Relaxed structures: Ti3RhPt2

The outermost plane of Pt on both faces of a (110) film of Ti3RhPt2 was replaced by Ni, Pd or Au. The film has 24 atoms in its cell. They relaxed, at the in-plane lattice that an earlier step gave it.

A (110) film of Ti3RhPt2, about 8 Å thick ({110} on the underlying tetragonal axes), relaxed in PBEsol:
24
Lattice="11.1925 0 0 0 3.9827 0 0 0 18.974" pbc="T T F"
Ti 3.783 1.991 6.322
Ti 7.41 1.991 6.322
Ti 0 1.991 6.414
Rh 5.596 0 6.546
Pt 1.914 0 6.624
Pt 9.279 0 6.624
Ti 3.847 0 8.439
Ti 7.346 0 8.439
Ti 0 0 8.489
Pt 1.949 1.991 8.51
Rh 5.596 1.991 8.466
Pt 9.243 1.991 8.51
Pt 1.949 0 10.464
Rh 5.596 0 10.508
Pt 9.243 0 10.464
Ti 0 1.991 10.485
Ti 3.847 1.991 10.535
Ti 7.346 1.991 10.535
Pt 1.914 1.991 12.35
Rh 5.596 1.991 12.428
Pt 9.279 1.991 12.35
Ti 0 0 12.56
Ti 3.783 0 12.652
Ti 7.41 0 12.652

A (110) film of Ti3RhPt2, about 8 Å thick ({110} on the underlying tetragonal axes), relaxed in r2SCAN:
24
Lattice="11.1925 0 0 0 3.9827 0 0 0 18.974" pbc="T T F"
Ti 3.655 1.991 6.194
Ti 7.537 1.991 6.194
Ti 0 1.991 6.336
Pt 1.913 0 6.575
Rh 5.596 0 6.55
Pt 9.279 0 6.575
Ti 3.873 0 8.387
Ti 7.319 0 8.387
Ti 0 0 8.484
Pt 1.996 1.991 8.493
Rh 5.596 1.991 8.482
Pt 9.197 1.991 8.493
Pt 1.996 0 10.481
Rh 5.596 0 10.492
Pt 9.197 0 10.481
Ti 0 1.991 10.49
Ti 3.873 1.991 10.587
Ti 7.319 1.991 10.587
Pt 1.913 1.991 12.399
Rh 5.596 1.991 12.424
Pt 9.279 1.991 12.399
Ti 0 0 12.638
Ti 3.655 0 12.78
Ti 7.537 0 12.78

A (110) film of Ti3RhPt2, about 8 Å thick ({110} on the underlying tetragonal axes), with Ni for the outermost Pt, relaxed in PBEsol:
24
Lattice="11.1925 0 0 0 3.9827 0 0 0 19.3302" pbc="T T F"
Ti 3.955 1.991 6.633
Ti 7.238 1.991 6.633
Rh 5.596 0 6.715
Ti 0 1.991 6.789
Ni 1.831 0 7.015
Ni 9.362 0 7.015
Ti 3.789 0 8.63
Ti 7.404 0 8.63
Pt 1.938 1.991 8.631
Pt 9.254 1.991 8.631
Ti 0 0 8.697
Rh 5.596 1.991 8.663
Ti 0 1.991 10.633
Pt 1.938 0 10.7
Rh 5.596 0 10.668
Pt 9.254 0 10.7
Ti 3.789 1.991 10.701
Ti 7.404 1.991 10.701
Ni 1.831 1.991 12.315
Ni 9.362 1.991 12.315
Ti 0 0 12.541
Rh 5.596 1.991 12.616
Ti 3.955 0 12.697
Ti 7.238 0 12.697

A (110) film of Ti3RhPt2, about 8 Å thick ({110} on the underlying tetragonal axes), with Ni for the outermost Pt, relaxed in r2SCAN:
24
Lattice="11.1925 0 0 0 3.9827 0 0 0 19.3302" pbc="T T F"
Ti 3.951 1.991 6.532
Ti 7.242 1.991 6.532
Rh 5.596 0 6.676
Ti 0 1.991 6.717
Ni 1.814 0 6.969
Ni 9.378 0 6.969
Ti 3.791 0 8.596
Ti 7.402 0 8.596
Pt 1.958 1.991 8.618
Rh 5.596 1.991 8.643
Pt 9.235 1.991 8.618
Ti 0 0 8.68
Pt 1.958 0 10.712
Rh 5.596 0 10.687
Pt 9.235 0 10.712
Ti 0 1.991 10.65
Ti 3.791 1.991 10.735
Ti 7.402 1.991 10.735
Ni 1.814 1.991 12.362
Ni 9.378 1.991 12.362
Ti 0 0 12.613
Rh 5.596 1.991 12.654
Ti 3.951 0 12.798
Ti 7.242 0 12.798

A (110) film of Ti3RhPt2, about 8 Å thick ({110} on the underlying tetragonal axes), with Pd for the outermost Pt, spin-polarized, relaxed in PBEsol:
24
Lattice="11.1925 0 0 0 3.9827 0 0 0 19.3302" pbc="T T F"
Ti 4.004 1.991 6.575
Ti 7.188 1.991 6.575
Rh 5.596 0 6.703
Pd 1.902 0 6.773
Pd 9.291 0 6.773
Ti 0 1.991 6.799
Ti 3.81 0 8.641
Ti 7.383 0 8.641
Pt 1.949 1.991 8.644
Pt 9.243 1.991 8.644
Ti 0 0 8.723
Rh 5.596 1.991 8.661
Ti 0 1.991 10.607
Pt 1.949 0 10.686
Rh 5.596 0 10.669
Pt 9.243 0 10.686
Ti 3.81 1.991 10.69
Ti 7.383 1.991 10.69
Ti 0 0 12.532
Pd 1.902 1.991 12.557
Rh 5.596 1.991 12.627
Pd 9.291 1.991 12.557
Ti 4.004 0 12.756
Ti 7.188 0 12.756

A (110) film of Ti3RhPt2, about 8 Å thick ({110} on the underlying tetragonal axes), with Pd for the outermost Pt, spin-polarized, relaxed in r2SCAN (doubtful):
24
Lattice="11.1925 0 0 0 3.9827 0 0 0 19.3302" pbc="T T F"
Ti 4.016 1.991 6.47
Ti 7.176 1.991 6.47
Ti 0 1.991 6.626
Pd 1.973 0 6.708
Rh 5.596 0 6.682
Pd 9.219 0 6.708
Ti 0 0 8.635
Ti 3.795 0 8.636
Ti 7.398 0 8.636
Pt 1.923 1.991 8.634
Pt 9.27 1.991 8.634
Rh 5.596 1.991 8.652
Pt 1.923 0 10.696
Rh 5.596 0 10.678
Pt 9.27 0 10.696
Ti 0 1.991 10.695
Ti 3.795 1.991 10.694
Ti 7.398 1.991 10.694
Pd 1.973 1.991 12.622
Rh 5.596 1.991 12.649
Pd 9.219 1.991 12.622
Ti 0 0 12.705
Ti 4.016 0 12.86
Ti 7.176 0 12.86

A (110) film of Ti3RhPt2, about 8 Å thick ({110} on the underlying tetragonal axes), with Au for the outermost Pt, relaxed in PBEsol:
24
Lattice="11.1925 0 0 0 3.9827 0 0 0 19.3302" pbc="T T F"
Ti 4.016 1.991 6.514
Ti 7.176 1.991 6.514
Au 1.931 0 6.68
Rh 5.596 0 6.701
Au 9.262 0 6.68
Ti 0 1.991 6.692
Ti 3.826 0 8.642
Ti 7.367 0 8.642
Ti 0 0 8.704
Pt 1.94 1.991 8.664
Rh 5.596 1.991 8.658
Pt 9.253 1.991 8.664
Ti 0 1.991 10.626
Pt 1.94 0 10.666
Rh 5.596 0 10.673
Pt 9.253 0 10.666
Ti 3.826 1.991 10.688
Ti 7.367 1.991 10.688
Ti 0 0 12.638
Rh 5.596 1.991 12.629
Au 1.931 1.991 12.65
Au 9.262 1.991 12.65
Ti 4.016 0 12.816
Ti 7.176 0 12.816

A (110) film of Ti3RhPt2, about 8 Å thick ({110} on the underlying tetragonal axes), with Au for the outermost Pt, relaxed in r2SCAN:
24
Lattice="11.1925 0 0 0 3.9827 0 0 0 19.3302" pbc="T T F"
Ti 4.026 1.991 6.409
Ti 7.167 1.991 6.409
Au 1.939 0 6.627
Au 9.253 0 6.627
Ti 0 1.991 6.623
Rh 5.596 0 6.658
Ti 3.831 0 8.613
Ti 7.362 0 8.613
Pt 1.952 1.991 8.65
Rh 5.596 1.991 8.64
Pt 9.241 1.991 8.65
Ti 0 0 8.686
Ti 0 1.991 10.644
Pt 1.952 0 10.68
Rh 5.596 0 10.69
Pt 9.241 0 10.68
Ti 3.831 1.991 10.717
Ti 7.362 1.991 10.717
Ti 0 0 12.708
Au 1.939 1.991 12.703
Rh 5.596 1.991 12.672
Au 9.253 1.991 12.703
Ti 4.026 0 12.921
Ti 7.167 0 12.921
